Relaxed structures: ZnSiCS

Films of ZnSiCS with (11-20) faces were cut to different thicknesses. Each has the bulk's composition, and bare surfaces. Indices refer to the conventional cell of the ordered crystal (R3m). The in-plane lattice was held at the bulk's, and all atoms relaxed.

ZnSiCS (R3m), relaxed in PBEsol (GPAW):
{"group": "R3m", "cell": {"a": 3.3, "c": 17.645}, "sites": [["C", "3a", 0, 0, 0.1303], ["S", "3a", 0, 0, 0.6144], ["Si", "3a", 0, 0, 0.489], ["Zn", "3a", 0, 0, 0.0163]]}

The (11-20) surface of ZnSiCS (R3m), 4.9 Å film, relaxed in PBEsol (GPAW):
12
Lattice="6.1824 0 0 -1.7609 5.4369 0 0 0 16.2995" pbc="T T F"
S -0.574 4.878 6.107
C 3.244 1.927 6.646
Zn 4.974 2.757 6.557
Si 3.065 0.16 6.884
S 0.311 2.041 8.15
Si 2.447 2.673 8.15
C 2.289 4.585 8.15
Zn 4.262 5.236 8.15
Si 3.065 0.16 9.416
C 3.244 1.927 9.654
Zn 4.974 2.757 9.742
S -0.574 4.878 10.192

The (11-20) surface of ZnSiCS (R3m), 6.6 Å film, relaxed in PBEsol (GPAW):
16
Lattice="6.1824 0 0 -1.7609 5.4369 0 0 0 17.9493" pbc="T T F"
S -0.531 4.871 5.969
Zn 4.938 2.802 6.605
C 3.217 1.92 6.725
Si 3.048 0.173 6.924
Zn 4.228 5.274 7.919
Si 2.434 2.724 8.14
C 2.278 4.64 8.132
S 0.285 2.064 8.152
Si 3.315 0.005 9.809
C 3.159 1.921 9.817
S -0.596 4.782 9.797
Zn 5.108 2.555 10.03
Si 2.167 2.891 11.026
C 2.337 4.638 11.224
Zn 5.818 0.083 11.344
S 0.35 2.153 11.98

The (11-20) surface of ZnSiCS (R3m), 8.2 Å film, relaxed in PBEsol (GPAW):
20
Lattice="6.1824 0 0 -1.7609 5.4369 0 0 0 19.5991" pbc="T T F"
S -0.497 4.891 5.953
Zn 4.902 2.836 6.52
C 3.214 1.932 6.729
Si 3.051 0.194 6.952
Zn 4.236 5.286 7.932
S 0.272 2.073 8.006
Si 2.414 2.705 8.17
C 2.279 4.64 8.19
Si 3.327 0.05 9.8
C 3.09 1.975 9.8
Zn 5.062 2.521 9.8
S -0.601 4.786 9.8
Si 2.414 2.705 11.429
C 2.279 4.64 11.41
S 0.272 2.073 11.593
Zn 4.236 5.286 11.667
Si 3.051 0.194 12.647
C 3.214 1.932 12.87
Zn 4.902 2.836 13.079
S -0.497 4.891 13.646

The (11-20) surface of ZnSiCS (R3m), 9.9 Å film, relaxed in PBEsol (GPAW):
24
Lattice="6.1824 0 0 -1.7609 5.4369 0 0 0 21.2488" pbc="T T F"
S -0.488 4.895 5.904
Zn 4.897 2.857 6.521
C 3.224 1.932 6.786
Si 3.037 0.187 6.968
Zn 4.203 5.304 7.843
S 0.276 2.079 8.001
Si 2.414 2.716 8.211
C 2.272 4.645 8.196
S -0.609 4.804 9.669
Si 3.303 0.038 9.822
Zn 5.078 2.553 9.794
C 3.119 1.97 9.855
Si 2.423 2.756 11.427
C 2.238 4.688 11.393
Zn 4.197 5.272 11.455
S 0.271 2.085 11.58
Si 1.533 5.434 13.038
C 3.153 1.926 13.053
S -0.604 4.797 13.248
Zn 5.084 2.586 13.406
Si 2.156 2.906 14.281
C 2.344 4.65 14.462
Zn 5.777 0.139 14.728
S 0.393 2.177 15.345
